Relaxed structures: BiAlO3

In BiAlO3, every Bi atom was replaced by Sc, Ti or La. Each began in the structure of BiAlO3, and the atoms and the lattice relaxed within its symmetry.

BiAlO3 (R3c), relaxed in LDA (VASP):
{"group": "R3c", "cell": {"a": 5.317, "c": 13.093}, "sites": [["Al", "6a", 0, 0, 0.2172], ["Bi", "6a", 0, 0, 0.4868], ["O", "18b", 0.1256, 0.3434, 0.291]]}

TiAlO3 (R3c), spin-polarized, relaxed in r2SCAN (VASP) (doubtful):
{"group": "R3c", "cell": {"a": 4.972, "c": 13.319}, "sites": [["Al", "6a", 0, 0, 0.2158], ["O", "18b", 0.0502, 0.3499, 0.2843], ["Ti", "6a", 0, 0, 0.0082]]}

TiAlO3 (R3c), spin-polarized, relaxed in LDA (VASP):
{"group": "R3c", "cell": {"a": 4.925, "c": 13.219}, "sites": [["Al", "6a", 0, 0, 0.2157], ["O", "18b", 0.0482, 0.3513, 0.2841], ["Ti", "6a", 0, 0, 0.009]]}
